Relaxed structures: Cs2Al2P2S

Films of Cs2Al2P2S with (010) faces were cut to different thicknesses. Each has the bulk's composition, and bare surfaces. Indices refer to the conventional cell of the ordered crystal (C2/m). The in-plane lattice was held at the bulk's, and all atoms relaxed.

Cs2Al2P2S (C2/m), relaxed in r2SCAN+SOC:
{"group": "C2/m", "cell": {"a": 13.099, "b": 3.976, "c": 8.762, "beta": 120.86}, "sites": [["Al", "4i", 0.1905, 0, 0.0553], ["Cs", "4i", 0.0744, 0.5, 0.3564], ["P", "4i", 0.2027, 0, 0.7903], ["S", "2a", 0, 0, 0]]}

The (010) surface of Cs2Al2P2S (C2/m), 4.0 Å film, relaxed in HSE06:
14
Lattice="11.4671 -0.0786 0 -1.504 8.6225 0 0 0 14.976" pbc="T T F"
Cs 9.732 1.967 6.081
S 4.982 4.272 6.145
Cs 0.232 6.577 6.081
Al 3.417 2.884 6.928
Al 6.546 5.66 6.928
P 1.262 3.526 7.296
P 8.701 5.018 7.296
P 3.72 0.746 7.68
P 6.244 7.798 7.68
Al 1.564 1.388 8.048
Al 8.399 7.156 8.048
S 0 0 8.831
Cs 6.717 2.227 8.895
Cs 3.246 6.317 8.895

The (010) surface of Cs2Al2P2S (C2/m), 4.0 Å film, relaxed in PBEsol:
14
Lattice="11.3136 -0.0001 0 -1.4254 8.4977 0 0 0 14.976" pbc="T T F"
S 4.944 4.249 6.095
Cs 9.695 2.024 6.167
Cs 0.193 6.473 6.167
Al 3.368 2.88 6.902
Al 6.52 5.618 6.902
P 3.665 0.673 7.456
P 1.28 3.576 7.52
P 8.609 4.922 7.52
P 6.224 7.825 7.456
Al 1.576 1.369 8.074
Al 8.312 7.129 8.074
Cs 6.563 2.224 8.81
Cs 3.325 6.273 8.81
S 0 0 8.881

The (010) surface of Cs2Al2P2S (C2/m), 4.0 Å film, relaxed in r2SCAN:
14
Lattice="11.4294 -0.0842 0 -1.5033 8.632 0 0 0 14.976" pbc="T T F"
Cs 9.645 1.927 6.054
Cs 0.281 6.621 6.054
S 4.963 4.274 6.159
Al 3.405 2.879 6.938
Al 6.521 5.668 6.938
P 1.23 3.502 7.217
P 8.696 5.046 7.217
P 3.733 0.772 7.759
P 6.193 7.775 7.759
Al 1.558 1.395 8.038
Al 8.369 7.153 8.038
S 0 0 8.817
Cs 6.747 2.263 8.922
Cs 3.179 6.285 8.922

The (010) surface of Cs2Al2P2S (C2/m), 4.0 Å film, relaxed in r2SCAN+SOC:
14
Lattice="11.4294 -0.0848 0 -1.5037 8.6316 0 0 0 14.976" pbc="T T F"
Cs 9.64 1.924 6.053
Cs 0.286 6.623 6.053
S 4.963 4.273 6.159
Al 3.407 2.878 6.94
Al 6.519 5.669 6.94
P 1.227 3.494 7.198
P 8.699 5.052 7.198
P 3.736 0.779 7.778
P 6.19 7.768 7.778
Al 1.556 1.395 8.037
Al 8.37 7.152 8.037
S 0 0 8.817
Cs 6.753 2.265 8.924
Cs 3.173 6.282 8.924

The (010) surface of Cs2Al2P2S (C2/m), 5.9 Å film, relaxed in HSE06:
21
Lattice="11.4671 -0.0786 0 -1.504 8.6225 0 0 0 16.9521" pbc="T T F"
Cs 10.654 1.894 5.968
S 4.982 4.272 5.986
Cs -0.691 6.65 5.968
P 3.03 0.821 6.38
P 6.933 7.723 6.38
Al 3.376 2.98 6.836
Al 6.587 5.564 6.836
S 0 0 8.476
Al 2.018 1.153 8.476
Cs 6.606 1.639 8.476
P 1.839 3.662 8.476
P 8.124 4.882 8.476
Cs 3.357 6.905 8.476
Al 7.946 7.391 8.476
Al 3.376 2.98 10.116
Al 6.587 5.564 10.116
P 3.03 0.821 10.572
P 6.933 7.723 10.572
Cs 10.654 1.894 10.984
S 4.982 4.272 10.966
Cs -0.691 6.65 10.984

The (010) surface of Cs2Al2P2S (C2/m), 5.9 Å film, relaxed in PBEsol:
21
Lattice="11.3136 -0.0001 0 -1.4254 8.4977 0 0 0 16.9521" pbc="T T F"
Cs 10.498 1.974 6.041
S 4.944 4.249 6.01
Cs -0.61 6.524 6.041
P 3.015 0.795 6.378
P 6.873 7.703 6.378
Al 3.326 2.964 6.85
Al 6.562 5.534 6.85
S 0 0 8.476
Al 2.009 1.134 8.476
Cs 6.503 1.678 8.476
P 1.762 3.647 8.476
P 8.127 4.851 8.476
Cs 3.386 6.82 8.476
Al 7.879 7.364 8.476
Al 3.326 2.964 10.102
Al 6.562 5.534 10.102
P 3.015 0.795 10.574
P 6.873 7.703 10.574
Cs 10.498 1.974 10.911
S 4.944 4.249 10.942
Cs -0.61 6.524 10.911

The (010) surface of Cs2Al2P2S (C2/m), 5.9 Å film, relaxed in r2SCAN:
21
Lattice="11.4294 -0.0842 0 -1.5033 8.632 0 0 0 16.9521" pbc="T T F"
Cs 10.58 1.927 5.99
S 4.963 4.274 6.031
Cs -0.654 6.621 5.99
P 3.034 0.823 6.384
P 6.892 7.725 6.384
Al 3.34 2.984 6.847
Al 6.586 5.564 6.847
S 0 0 8.476
Al 2.009 1.147 8.476
Cs 6.564 1.645 8.476
P 1.787 3.661 8.476
P 8.139 4.886 8.476
Cs 3.362 6.903 8.476
Al 7.917 7.4 8.476
Al 3.34 2.984 10.105
Al 6.586 5.564 10.105
P 3.034 0.823 10.568
P 6.892 7.725 10.568
S 4.963 4.274 10.922
Cs 10.58 1.927 10.962
Cs -0.654 6.621 10.962

The (010) surface of Cs2Al2P2S (C2/m), 5.9 Å film, relaxed in r2SCAN+SOC:
21
Lattice="11.4294 -0.0848 0 -1.5037 8.6316 0 0 0 16.9521" pbc="T T F"
Cs 10.579 1.927 5.991
S 4.963 4.273 6.03
Cs -0.654 6.62 5.991
P 3.034 0.823 6.384
P 6.892 7.724 6.384
Al 3.341 2.983 6.847
Al 6.585 5.563 6.847
S 0 0 8.476
Al 2.009 1.148 8.476
Cs 6.564 1.644 8.476
P 1.787 3.661 8.476
P 8.138 4.885 8.476
Cs 3.362 6.903 8.476
Al 7.917 7.399 8.476
Al 3.341 2.983 10.105
Al 6.585 5.563 10.105
P 3.034 0.823 10.568
P 6.892 7.724 10.568
S 4.963 4.273 10.922
Cs 10.579 1.927 10.961
Cs -0.654 6.62 10.961

The (010) surface of Cs2Al2P2S (C2/m), 7.9 Å film, relaxed in HSE06:
28
Lattice="11.4671 -0.0786 0 -1.504 8.6225 0 0 0 18.9281" pbc="T T F"
S 4.982 4.272 6.019
Cs 10.697 1.904 6.185
Cs -0.733 6.64 6.185
P 3.035 0.82 6.435
P 6.929 7.724 6.435
Al 3.345 2.996 6.917
Al 6.618 5.548 6.917
Cs 6.549 1.722 8.052
Cs 3.414 6.822 8.052
Al 1.967 1.134 8.493
P 1.708 3.588 8.468
P 8.255 4.956 8.468
Al 7.996 7.41 8.493
S 0 0 8.88
S 4.982 4.272 10.048
Al 3.014 3.138 10.435
Al 6.949 5.406 10.435
P 3.274 0.684 10.46
P 6.689 7.86 10.46
Cs 9.9 2.471 10.876
Cs 0.063 6.073 10.876
Al 1.637 1.276 12.011
Al 8.326 7.268 12.011
P 1.947 3.452 12.494
P 8.016 5.092 12.494
Cs 5.752 2.29 12.743
Cs 4.211 6.254 12.743
S 0 0 12.909

The (010) surface of Cs2Al2P2S (C2/m), 7.9 Å film, relaxed in PBEsol:
28
Lattice="11.3136 -0.0001 0 -1.4254 8.4977 0 0 0 18.9281" pbc="T T F"
S 4.944 4.249 6.01
Cs 10.525 1.97 6.292
Cs -0.637 6.528 6.292
P 2.994 0.809 6.434
P 6.894 7.689 6.434
Al 3.303 2.992 6.931
Al 6.586 5.506 6.931
Cs 6.462 1.738 8.058
Cs 3.426 6.76 8.058
Al 1.954 1.128 8.505
P 1.654 3.587 8.482
P 8.234 4.91 8.482
Al 7.934 7.37 8.505
S 0 0 8.961
S 4.944 4.249 9.967
P 3.29 0.661 10.447
Al 2.99 3.121 10.423
Al 6.899 5.376 10.423
P 6.598 7.836 10.447
Cs 9.795 2.511 10.87
Cs 0.093 5.986 10.87
Al 1.642 1.257 11.997
Al 8.247 7.241 11.997
P 1.95 3.44 12.494
P 7.938 5.058 12.494
Cs 5.733 2.279 12.636
Cs 4.155 6.219 12.636
S 0 0 12.919

The (010) surface of Cs2Al2P2S (C2/m), 7.9 Å film, relaxed in r2SCAN:
28
Lattice="11.4294 -0.0842 0 -1.5033 8.632 0 0 0 18.9281" pbc="T T F"
S 4.963 4.274 6.031
Cs 10.606 1.928 6.183
Cs -0.68 6.62 6.183
P 3.042 0.818 6.431
P 6.884 7.73 6.431
Al 3.319 2.997 6.907
Al 6.607 5.551 6.907
Cs 6.509 1.718 8.098
Cs 3.417 6.83 8.098
Al 1.966 1.135 8.485
P 1.692 3.588 8.471
P 8.235 4.96 8.471
Al 7.96 7.412 8.485
S 0 0 8.848
S 4.963 4.274 10.08
Al 2.997 3.139 10.444
Al 6.929 5.409 10.444
P 3.272 0.686 10.457
P 6.655 7.862 10.457
Cs 9.883 2.472 10.83
Cs 0.043 6.076 10.83
Al 1.644 1.277 12.021
Al 8.282 7.27 12.021
P 1.921 3.456 12.497
P 8.005 5.092 12.497
Cs 5.787 2.262 12.745
Cs 4.139 6.286 12.745
S 0 0 12.897

The (010) surface of Cs2Al2P2S (C2/m), 7.9 Å film, relaxed in r2SCAN+SOC:
28
Lattice="11.4294 -0.0848 0 -1.5037 8.6316 0 0 0 18.9281" pbc="T T F"
S 4.963 4.273 6.031
Cs 10.605 1.927 6.184
Cs -0.679 6.62 6.184
P 3.042 0.817 6.432
P 6.884 7.729 6.432
Al 3.319 2.996 6.907
Al 6.606 5.551 6.907
Cs 6.509 1.717 8.098
Cs 3.416 6.829 8.098
Al 1.966 1.135 8.485
P 1.691 3.587 8.471
P 8.234 4.959 8.471
Al 7.959 7.412 8.485
S 0 0 8.848
S 4.963 4.273 10.08
Al 2.996 3.138 10.443
Al 6.929 5.408 10.443
P 3.272 0.686 10.457
P 6.654 7.861 10.457
Cs 9.883 2.471 10.83
Cs 0.043 6.076 10.83
Al 1.644 1.277 12.021
Al 8.282 7.269 12.021
P 1.921 3.456 12.497
P 8.005 5.091 12.497
Cs 5.787 2.261 12.745
Cs 4.139 6.286 12.745
S 0 0 12.897

The (010) surface of Cs2Al2P2S (C2/m), 9.9 Å film, relaxed in r2SCAN+SOC:
35
Lattice="11.4294 -0.0848 0 -1.5037 8.6316 0 0 0 20.9042" pbc="T T F"
Cs 10.582 1.924 5.977
Cs -0.656 6.623 5.977
S 4.963 4.273 6.051
P 3.094 0.815 6.441
P 6.832 7.732 6.441
Al 3.323 2.992 6.895
Al 6.603 5.555 6.895
Cs 6.447 1.732 8.237
Cs 3.479 6.815 8.237
S 0 0 8.464
Al 1.985 1.16 8.476
P 1.707 3.615 8.465
P 8.219 4.932 8.465
Al 7.94 7.387 8.476
P 3.262 0.777 10.452
Cs 10.149 2.353 10.452
Al 2.997 3.154 10.452
S 4.963 4.273 10.452
Al 6.929 5.393 10.452
Cs -0.223 6.193 10.452
P 6.664 7.77 10.452
S 0 0 12.441
Al 1.985 1.16 12.428
P 1.707 3.615 12.439
P 8.219 4.932 12.439
Al 7.94 7.387 12.428
Cs 6.447 1.732 12.667
Cs 3.479 6.815 12.667
Al 3.323 2.992 14.009
Al 6.603 5.555 14.009
P 3.094 0.815 14.463
P 6.832 7.732 14.463
Cs 10.582 1.924 14.927
S 4.963 4.273 14.853
Cs -0.656 6.623 14.927
